Nd3V4Cd3 (I-4)

The starting structure is that of Ho3Au3Sb4 (I-43d), with Ho replaced by Nd, Sb replaced by V, and Au replaced by Cd.

Method
VASP relaxed the atoms and the lattice in PBE, with PBE PAW potentials (V_pv, Cd, Nd_3), a 520 eV cutoff, Gaussian smearing of 0.1 eV and 4×4×4 k-points along the computed cell's own vectors. The spins are collinear and spin–orbit coupling is left out, so no moment has an orbital part. An atom's moment is the part within a sphere round it, so the atoms' moments needn't add up to the cell's. In a test, such moments on V to Ni lay typically 0.2 to 0.4 μB from measured ordered moments. In a test, a search of spin orders like the one below ended with antiparallel spins for three in four known antiferromagnets, and with parallel ones for seven in eight ferromagnets.

Computing times, on virtual CPUs of a shared server
Method | k-points | Work | Runs | Total CPU time
PBE (VASP) | 4×4×4 | 1 cell of 20 atoms, relaxed | 37 | 38 h
A total includes any relaxation, mostly from another method's geometry, and further runs for band edges, spin states, other properties or references, whose cells and meshes can differ.

A machine-learned potential finds that the relaxed structure, once disturbed, distorts and gains about 278 meV per atom or more. The 4f electrons of Nd are frozen in the core, as in Nd³⁺, so no computed moment includes theirs. By Hund's rules the free ion has 3.27 μB, from spin and orbit together, and a crystal's field can lower that. The PBE formation energy is against the pure elements, each relaxed by the same method, and has no fitted corrections. In a test on known compounds, such values lay typically 0.05 eV per atom from measured enthalpies, and over 0.18 in one case of ten.

Structure
The crystal is tetragonal (I-4). Its 20-atom cell in fractional coordinates:
a, b, c = 8.825, 8.825, 8.825 Å; α, β, γ = 99.35°, 99.35°, 132.47°
V 0.156 0.2594 0.2215
V 0.538 0.9346 0.2785
V 0.2391 0.5673 0.0819
V 0.9854 0.1572 0.4181
V 0.8428 0.7609 0.8282
V 0.4327 0.0146 0.6718
V 0.0654 0.844 0.6034
V 0.7406 0.462 0.8966
Cd 0.4027 0.2969 0.5803
Cd 0.7031 0.7834 0.1058
Cd 0.1776 0.5973 0.3942
Cd 0.625 0.375 0.25
Cd 0.2166 0.8224 0.9197
Cd 0.875 0.125 0.75
Nd 0.2924 0.2411 0.9216
Nd 0.8195 0.3708 0.5784
Nd 0.7589 0.1805 0.0513
Nd 0.125 0.875 0.25
Nd 0.6292 0.7076 0.4487
Nd 0.375 0.625 0.75

Spin moments in μB, without the 4f electrons of Nd, in the same order of atoms:
PBE: −1.92 −1.92 2.07 2.07 2.07 2.07 −1.92 −1.92 0.02 0.02 0.02 0.02 0.02 0.00 −0.02 −0.02 −0.02 −0.11 −0.02 0.27

Results
Net spin moment of the 20-atom cell, without the 4f electrons of Nd: PBE gives 1.48 μB
Formation energy: PBE gives 0.293 eV/atom
Volume: PBE gives 23.20 Å³ per atom

In PBE the state given has antiparallel spins that don't cancel, and no gap or one of under 0.1 eV. Its spins started with sizes of 2.5 μB on V. The crystal was first relaxed from a start with parallel spins, and two other patterns of signs were then tried at that geometry. The lower lay 198 meV per atom of V below the first state, so it was relaxed in its turn and is the one given. The first had parallel spins, with a net moment of 25.34 μB for this cell. An order that wasn't tried may lie lower. The relaxation kept the symmetry of the atoms and their starting spins. Any distortions of under 0.02 Å were then averaged out. The crystal started in the space group I-43d and ended in I-4. That change may belong to this one state at 0 K, and need not be seen in a sample.

As the formation energy is positive, the crystal is unstable against its elements in this method.